Relaxed structures: InSiTe3

One point defect at a time was put into a sheet of InSiTe3: Te vacancy; In vacancy. The perfect cell has 30 atoms. Its lattice was held, and the atoms relaxed.

A sheet of InSiTe3, relaxed in r2SCAN (VASP):
30
Lattice="10.667 6.1586 0 -10.667 6.1586 0 0 0 16.848" pbc="T T F"
Te -1.201 2.08 6.533
Te -4.757 4.078 6.533
Te 2.355 4.078 6.533
Te -8.265 6.159 6.533
Te -1.154 6.159 6.533
Te 5.958 6.159 6.533
Te -4.757 8.239 6.533
Te 2.355 8.239 6.533
Te -1.201 10.237 6.533
Si 0 0 7.268
Si -3.556 6.159 7.268
Si 3.556 6.159 7.268
In -3.556 2.053 8.424
In 3.556 2.053 8.424
In -7.111 4.106 8.424
In 0 4.106 8.424
In 7.111 4.106 8.424
In 0 8.211 8.424
Si 0 0 9.58
Si -3.556 6.159 9.58
Si 3.556 6.159 9.58
Te 1.201 2.08 10.315
Te -2.355 4.078 10.315
Te 4.757 4.078 10.315
Te -5.958 6.159 10.315
Te 1.154 6.159 10.315
Te 8.265 6.159 10.315
Te -2.355 8.239 10.315
Te 4.757 8.239 10.315
Te 1.201 10.237 10.315

A sheet of InSiTe3, relaxed in PBEsol (GPAW):
30
Lattice="10.5185 6.0728 0 -10.5185 6.0728 0 0 0 16.848" pbc="T T F"
Te -1.2 2.078 6.535
Te -4.706 3.995 6.535
Te 2.307 3.995 6.535
Te -8.119 6.073 6.535
Te -1.107 6.073 6.535
Te 5.905 6.073 6.535
Te -4.706 8.151 6.535
Te 2.307 8.151 6.535
Te -1.2 10.068 6.535
Si 0 0 7.266
Si -3.506 6.073 7.266
Si 3.506 6.073 7.266
In -3.506 2.024 8.424
In 3.506 2.024 8.424
In -7.012 4.049 8.424
In 0 4.049 8.424
In 7.012 4.049 8.424
In 0 8.097 8.424
Si 0 0 9.582
Si -3.506 6.073 9.582
Si 3.506 6.073 9.582
Te 1.2 2.078 10.313
Te -2.307 3.995 10.313
Te 4.706 3.995 10.313
Te -5.905 6.073 10.313
Te 1.107 6.073 10.313
Te 8.119 6.073 10.313
Te -2.307 8.151 10.313
Te 4.706 8.151 10.313
Te 1.2 10.068 10.313

A neutral Te vacancy in a sheet of InSiTe3, 30-atom cell, relaxed in r2SCAN (VASP) (doubtful: the result may have an error that comes from the set-up or the analysis):
29
Lattice="10.667 6.1586 0 -10.667 6.1586 0 0 0 16.848" pbc="T T F"
Te -8.271 6.108 6.517
Te -4.699 8.139 6.533
Te 2.376 8.201 6.539
Te -1.154 10.217 6.517
Te -4.643 3.955 6.61
Te 2.338 4.06 6.577
Te -1.104 5.998 6.61
Te 5.982 6.164 6.577
Si -0.152 0.262 6.898
Si -3.508 6.076 7.338
Si 3.568 6.136 7.296
In -7.099 8.141 8.367
In 0.014 8.301 8.398
In -3.501 10.218 8.367
In 3.471 10.297 8.398
In 0.113 4.315 8.67
In 6.874 8.218 8.67
Si -0.026 0.045 9.209
Si 3.583 6.111 9.612
Si -3.544 6.138 9.651
Te 1.169 2.058 10.191
Te 8.3 6.175 10.191
Te 4.79 4.021 10.294
Te -5.955 6.122 10.336
Te -2.324 8.218 10.336
Te 1.124 10.37 10.264
Te -2.34 4.053 10.389
Te 1.209 6.289 10.429
Te 4.617 8.256 10.429

A neutral Te vacancy in a sheet of InSiTe3, 30-atom cell, relaxed in PBEsol (GPAW) (doubtful: the result may have an error that comes from the set-up or the analysis):
29
Lattice="10.5185 6.0728 0 -10.5185 6.0728 0 0 0 16.848" pbc="T T F"
Te -8.159 6.036 6.531
Te 2.327 8.115 6.524
Te -1.148 10.084 6.531
Te -4.612 3.892 6.608
Te 2.292 3.974 6.579
Te -1.064 5.94 6.608
Te 5.931 6.075 6.579
Te -4.656 8.064 6.556
Si -0.18 0.312 6.902
Si -3.464 6 7.338
Si 3.516 6.055 7.286
In -7 8.018 8.39
In 0.018 8.18 8.393
In -3.444 10.071 8.39
In 3.425 10.148 8.393
In 0.126 4.243 8.645
In 6.78 8.085 8.645
Si -0.026 0.046 9.208
Si 3.535 6.023 9.605
Si -3.488 6.041 9.657
Te 1.175 2.04 10.214
Te 8.165 6.075 10.214
Te 4.74 3.935 10.293
Te -5.894 6.016 10.344
Te -2.263 8.113 10.344
Te 1.12 10.205 10.26
Te -2.278 3.946 10.35
Te 1.163 6.214 10.413
Te 4.556 8.173 10.413

A neutral In vacancy in a sheet of InSiTe3, 30-atom cell, spin-polarized, relaxed in r2SCAN (VASP):
29
Lattice="10.667 6.1586 0 -10.667 6.1586 0 0 0 16.848" pbc="T T F"
Te -1.192 2.068 6.53
Te -4.75 4.093 6.53
Te 2.388 4.118 6.467
Te -1.096 6.111 6.548
Te -8.316 6.168 6.467
Te 5.942 6.157 6.53
Te -4.739 8.19 6.467
Te 2.367 8.313 6.548
Te -1.271 10.21 6.548
Si -3.52 6.155 7.267
Si 3.541 6.191 7.267
Si -0.021 12.288 7.267
In -3.556 2.053 8.439
In 0.18 4.002 8.424
In 6.931 4.002 8.424
In -7.111 4.313 8.424
In 0 8.211 8.409
Si -3.535 6.13 9.581
Si 3.571 6.191 9.581
Si 10.632 6.155 9.581
Te -2.285 4.052 10.3
Te 8.207 6.111 10.3
Te 1.169 6.157 10.318
Te -2.364 8.226 10.318
Te 4.745 8.313 10.3
Te 1.195 10.251 10.318
Te 1.184 2.032 10.381
Te 4.723 4.118 10.381
Te -5.907 6.168 10.381

A neutral In vacancy in a sheet of InSiTe3, 30-atom cell, spin-polarized, relaxed in PBEsol (GPAW) (doubtful):
29
Lattice="10.5185 6.0728 0 -10.5185 6.0728 0 0 0 16.848" pbc="T T F"
Te -1.194 2.052 6.526
Te -4.686 4.013 6.526
Te 2.363 4.001 6.506
Te -8.153 6.119 6.506
Te 5.88 6.081 6.526
Te -4.729 8.098 6.506
Te -1.035 6.022 6.551
Te 2.315 8.239 6.551
Te -1.28 10.031 6.551
Si -3.466 6.082 7.267
Si 3.478 6.103 7.267
Si -0.012 12.106 7.267
In -3.506 2.024 8.426
In 0.169 3.951 8.424
In 6.844 3.951 8.424
In -7.012 4.243 8.424
In 0 8.097 8.422
Si -3.494 6.034 9.581
Si 3.534 6.103 9.581
Si 10.479 6.082 9.581
Te 1.223 2.026 10.342
Te -2.226 3.958 10.297
Te 4.649 4.001 10.342
Te 8.047 6.022 10.297
Te -5.872 6.119 10.342
Te 1.132 6.081 10.322
Te -2.312 8.124 10.322
Te 4.698 8.239 10.297
Te 1.179 10.086 10.322
